Crystal record: SrZn4Sn (F-43m)

This crystal was modelled from CaAu4Sn (F-43m) by replacing Ca by Sr, then replacing Au by Zn.

How was it computed?
Structure relaxed by PBEsol in the program VASP. Relaxed separately: the machine-learned potential PET-OMAD-S and r2SCAN (VASP).

Computing times, on virtual CPUs of a shared AMD EPYC server
Method | k-points | One run
PBEsol (VASP) | 9×9×9 | 63 s on 1 CPU
r2SCAN (VASP) | 9×9×9 | 4 min on 2 CPUs
HSE06 (VASP) | 8×8×8 | 24 min on 16 CPUs
PET-OMAD-S | n/a | under 1 s on 1 CPU
One run is the wall time to compute the 6-atom cell from scratch, at fixed geometry with those k-points, plus any analysis of its bands, orbitals and charges, which differs between methods. HSE06 (VASP) takes its exact exchange from every second k-point along each axis.

A machine-learned potential finds that this structure, once disturbed, distorts and gains at least 86 meV per atom. PBEsol: This metal's shear constants change too much with the k-mesh or smearing to give. The density of states is a broadened average over interpolated bands, and can be 20% or more from the value at the Fermi level itself.

Where are the atoms?
{"space_group": "F-43m (No. 216)", "abc_angstrom": [7.823, 7.823, 7.823], "angles": [90, 90, 90], "sites": [["Sr", "4a", 0, 0, 0], ["Sn", "4c", 0.25, 0.25, 0.25], ["Zn", "16e", 0.1253, 0.1253, 0.6253]]}

What does the calculation predict?
Property | PBEsol | PET-OMAD-S | r2SCAN
Formation energy (eV/atom) | −0.096 | −0.100 | −0.056
Volume per atom (Å³) | 19.95 | 19.98 | 20.50
Density of states at E_F (states/eV per atom) | 0.45 | n/a | 0.45
Highest phonon at Γ (cm⁻¹) | 172 | 166 | n/a

It has no band gap in PBEsol. It has none in HSE06 either.

What is known of its stability?
At 0 K, PET-OMAD-S finds almost no stiffness against one strain.